Relaxed structures: SnGeSeTe

One point defect at a time was put into SnGeSeTe: Ge-on-Sn antisite (next to 2 Se and 1 Te); Te-on-Sn antisite (next to 2 Se and 1 Te); Te vacancy (3-fold site). The perfect cell has 32 atoms. Its lattice was held, and the atoms relaxed.

SnGeSeTe (Pm), relaxed in r2SCAN+rVV10:
{"group": "Pm", "cell": {"a": 4.723, "b": 4.105, "c": 11.577, "beta": 90.32}, "sites": [["Ge", "1a", 0.4113, 0, 0.3651], ["Ge", "1b", 0.8478, 0.5, 0.121], ["Se", "1a", 0.0107, 0, 0.6495], ["Se", "1a", 0.5093, 0, 0.1507], ["Sn", "1a", 0.0668, 0, 0.8861], ["Sn", "1b", 0.6285, 0.5, 0.6107], ["Te", "1b", 0.0195, 0.5, 0.3528], ["Te", "1b", 0.5062, 0.5, 0.864]]}

SnGeSeTe (Pm), relaxed in rVV10:
{"group": "Pm", "cell": {"a": 4.714, "b": 4.238, "c": 11.896, "beta": 90.38}, "sites": [["Ge", "1a", 0.4091, 0, 0.363], ["Ge", "1b", 0.8452, 0.5, 0.1243], ["Se", "1a", 0.0243, 0, 0.6465], ["Se", "1a", 0.4957, 0, 0.1487], ["Sn", "1a", 0.07, 0, 0.8823], ["Sn", "1b", 0.6293, 0.5, 0.613], ["Te", "1b", 0.0079, 0.5, 0.3562], ["Te", "1b", 0.5186, 0.5, 0.8659]]}

A neutral Ge-on-Sn antisite (next to 2 Se and 1 Te) in SnGeSeTe (Pm), 32-atom cell, relaxed in r2SCAN+rVV10:
32
Lattice="9.4457 0 0.0252 4.7228 -8.2107 0.0126 4.6889 0 -11.5643" pbc="T T T"
Ge 5.408 -2.06 -10.154
Ge 10.117 -6.158 -10.132
Ge 14.84 -6.158 -10.114
Ge 10.13 -2.045 -10.141
Se 16.453 -8.201 -9.791
Se 7.008 -4.115 -9.816
Se 11.726 -4.102 -9.801
Se 7.004 -0.003 -9.814
Te 4.606 -2.056 -7.48
Te 9.329 -2.049 -7.467
Te 9.362 -6.158 -7.446
Te 14.033 -6.158 -7.447
Ge 16.944 -8.2 -7.307
Ge 7.498 -4.116 -7.333
Ge 12.183 -4.103 -7.313
Ge 7.46 -0.003 -7.326
Sn 6.452 -6.158 -4.508
Sn 11.202 -2.094 -4.489
Sn 6.479 -2.012 -4.502
Ge 11.11 -6.158 -4.313
Se 4.663 -4.08 -4.071
Se 9.386 -0.025 -4.059
Se 9.445 -8.115 -4.022
Se 9.445 -4.201 -4.022
Te 7.043 -6.158 -1.566
Te 11.773 -6.158 -1.613
Te 7.056 -2.058 -1.577
Te 2.334 -2.047 -1.589
Sn 9.121 -8.202 -1.279
Sn 4.411 -4.104 -1.344
Sn 9.121 -4.114 -1.279
Sn 9.133 -0.001 -1.331

A neutral Ge-on-Sn antisite (next to 2 Se and 1 Te) in SnGeSeTe (Pm), 32-atom cell, relaxed in rVV10:
32
Lattice="9.4275 0 0.0306 4.7137 -8.4762 0.0153 4.6742 0 -11.881" pbc="T T T"
Ge 10.104 -6.357 -10.356
Ge 14.83 -6.357 -10.356
Ge 5.412 -2.128 -10.393
Ge 10.126 -2.11 -10.378
Se 16.491 -8.465 -10.079
Se 7.064 -4.249 -10.109
Se 11.763 -4.236 -10.09
Se 7.049 -0.002 -10.106
Te 9.4 -6.357 -7.591
Te 14.066 -6.357 -7.615
Ge 7.494 -4.247 -7.556
Te 4.653 -2.122 -7.645
Te 9.367 -2.116 -7.63
Ge 7.461 0.001 -7.552
Ge 16.922 -8.467 -7.526
Ge 12.174 -4.239 -7.537
Sn 6.432 -6.357 -4.594
Sn 11.168 -2.162 -4.576
Sn 6.454 -2.077 -4.591
Ge 11.06 -6.357 -4.413
Se 9.352 -8.383 -4.159
Se 9.352 -4.331 -4.159
Se 4.587 -4.215 -4.226
Se 9.301 -0.024 -4.211
Te 6.968 -6.357 -1.575
Te 11.689 -6.357 -1.636
Te 2.265 -2.111 -1.605
Te 6.979 -2.127 -1.59
Sn 4.378 -4.235 -1.432
Sn 9.091 -0.003 -1.417
Sn 9.083 -8.468 -1.346
Sn 9.083 -4.247 -1.346

A neutral Te-on-Sn antisite (next to 2 Se and 1 Te) in SnGeSeTe (Pm), 32-atom cell, relaxed in r2SCAN+rVV10:
32
Lattice="9.4457 0 0.0252 4.7228 -8.2107 0.0126 4.6889 0 -11.5643" pbc="T T T"
Ge 10.086 -6.133 -10.152
Ge 5.342 -2.063 -10.144
Ge 10.095 -2.017 -10.127
Ge 14.733 -6.153 -10.022
Se 6.953 -0.009 -9.856
Se 16.396 -8.157 -9.774
Se 6.937 -4.131 -9.811
Se 11.696 -4.072 -9.815
Te 9.343 -6.14 -7.463
Te 4.573 -2.037 -7.474
Te 9.296 -2.034 -7.461
Te 13.966 -6.151 -7.388
Ge 7.401 -0.017 -7.361
Ge 16.922 -8.177 -7.3
Ge 7.471 -4.113 -7.338
Ge 12.127 -4.062 -7.323
Sn 11.137 -2.184 -4.498
Sn 6.712 -6.194 -4.447
Sn 6.723 -2.133 -4.429
Te 11.214 -6.631 -4.324
Se 4.809 -4.14 -4.112
Se 9.013 -3.844 -4.051
Se 14.326 -8.204 -4.01
Se 4.503 -0.015 -3.941
Te 11.81 -6.144 -1.659
Te 2.369 -2.068 -1.602
Te 7.021 -6.095 -1.489
Te 6.967 -1.91 -1.477
Sn 4.529 -4.05 -1.441
Sn 13.97 -8.191 -1.314
Sn 9.052 -3.985 -1.347
Sn 9.069 -8.173 -1.15

A neutral Te-on-Sn antisite (next to 2 Se and 1 Te) in SnGeSeTe (Pm), 32-atom cell, relaxed in rVV10:
32
Lattice="9.4275 0 0.0306 4.7137 -8.4762 0.0153 4.6742 0 -11.881" pbc="T T T"
Ge 10.13 -6.361 -10.397
Ge 5.387 -2.165 -10.393
Ge 10.125 -2.125 -10.355
Ge 14.765 -6.385 -10.257
Se 16.467 -8.462 -10.052
Se 7.035 -4.293 -10.118
Se 11.779 -4.238 -10.078
Se 7.034 -0.034 -10.142
Te 9.403 -6.382 -7.613
Ge 7.494 -4.273 -7.561
Te 4.669 -2.134 -7.634
Te 9.36 -2.136 -7.608
Ge 7.438 -0.033 -7.559
Te 14.043 -6.375 -7.546
Ge 12.165 -4.221 -7.517
Ge 12.215 -0.016 -7.522
Sn 11.086 -2.205 -4.609
Te 11.039 -6.745 -4.534
Sn 6.623 -6.372 -4.541
Sn 6.623 -2.155 -4.515
Se 4.677 -4.245 -4.26
Se 14.171 -8.453 -4.162
Se 8.923 -3.933 -4.175
Se 9.107 -8.47 -4.023
Te 11.669 -6.324 -1.776
Te 2.285 -2.079 -1.625
Te 6.946 -6.255 -1.496
Sn 4.432 -4.173 -1.522
Te 6.88 -1.972 -1.477
Sn 13.873 -8.427 -1.401
Sn 9.031 -4.101 -1.409
Sn 9.025 -8.396 -1.153
